Relaxed structures: W2Mo2Ir3Pt

In W2Mo2Ir3Pt, every Ir atom was replaced by Al or Ru. Each began in the structure of W2Mo2Ir3Pt, and the atoms and the lattice relaxed within its symmetry.

W2Mo2Ir3Pt (Cmm2), relaxed in optB88-vdW (VASP):
{"group": "Cmm2", "cell": {"a": 5.553, "b": 8.971, "c": 4.89}, "sites": [["Ir", "2b", 0, 0.5, 0.3247], ["Ir", "4e", 0, 0.2495, 0.6755], ["Mo", "4d", 0.2437, 0.5, 0.829], ["Pt", "2a", 0, 0, 0.3294], ["W", "4c", 0.25, 0.25, 0.1685]]}

W2Mo2Ir3Pt (Cmm2), relaxed in r2SCAN (our DFT code):
{"group": "Cmm2", "cell": {"a": 5.508, "b": 8.908, "c": 4.852}, "sites": [["Ir", "2b", 0, 0.5, 0.3249], ["Ir", "4e", 0, 0.2496, 0.6751], ["Mo", "4d", 0.2433, 0.5, 0.829], ["Pt", "2a", 0, 0, 0.3297], ["W", "4c", 0.25, 0.25, 0.1686]]}

W2Mo2Al3Pt (Cmm2), unstable to distortion according to a learned potential, relaxed in r2SCAN (our DFT code):
{"group": "Cmm2", "cell": {"a": 5.41, "b": 9.081, "c": 4.967}, "sites": [["Al", "2b", 0, 0.5, 0.3517], ["Al", "4e", 0, 0.2459, 0.6452], ["Mo", "4d", 0.2363, 0.5, 0.8546], ["Pt", "2a", 0, 0, 0.3667], ["W", "4c", 0.25, 0.25, 0.141]]}

W2Mo2Ru3Pt (Cmm2), relaxed in optB88-vdW (VASP):
{"group": "Cmm2", "cell": {"a": 5.606, "b": 8.94, "c": 4.808}, "sites": [["Mo", "4d", 0.2412, 0.5, 0.8226], ["Pt", "2a", 0, 0, 0.3262], ["Ru", "2b", 0, 0.5, 0.3156], ["Ru", "4e", 0, 0.2488, 0.6828], ["W", "4c", 0.25, 0.25, 0.1737]]}

W2Mo2Ru3Pt (Cmm2), relaxed in r2SCAN (our DFT code):
{"group": "Cmm2", "cell": {"a": 5.568, "b": 8.891, "c": 4.771}, "sites": [["Mo", "4d", 0.2414, 0.5, 0.8219], ["Pt", "2a", 0, 0, 0.3261], ["Ru", "2b", 0, 0.5, 0.3143], ["Ru", "4e", 0, 0.2486, 0.683], ["W", "4c", 0.25, 0.25, 0.1748]]}

W2Mo2Al3Pt (Cmm2), held on the lattice of W2Mo2Ir3Pt, relaxed in PBEsol (our DFT code):
{"group": "Cmm2", "cell": {"a": 5.486, "b": 8.872, "c": 4.828}, "sites": [["Al", "2b", 0, 0.5, 0.347], ["Al", "4e", 0, 0.2459, 0.6511], ["Mo", "4d", 0.2349, 0.5, 0.848], ["Pt", "2a", 0, 0, 0.3607], ["W", "4c", 0.25, 0.25, 0.1471]]}

W2Mo2Al3Pt (Cmm2), held on the lattice of W2Mo2Ir3Pt, relaxed in r2SCAN (our DFT code):
{"group": "Cmm2", "cell": {"a": 5.508, "b": 8.908, "c": 4.852}, "sites": [["Al", "2b", 0, 0.5, 0.3479], ["Al", "4e", 0, 0.2464, 0.6489], ["Mo", "4d", 0.2339, 0.5, 0.8497], ["Pt", "2a", 0, 0, 0.3642], ["W", "4c", 0.25, 0.25, 0.1453]]}
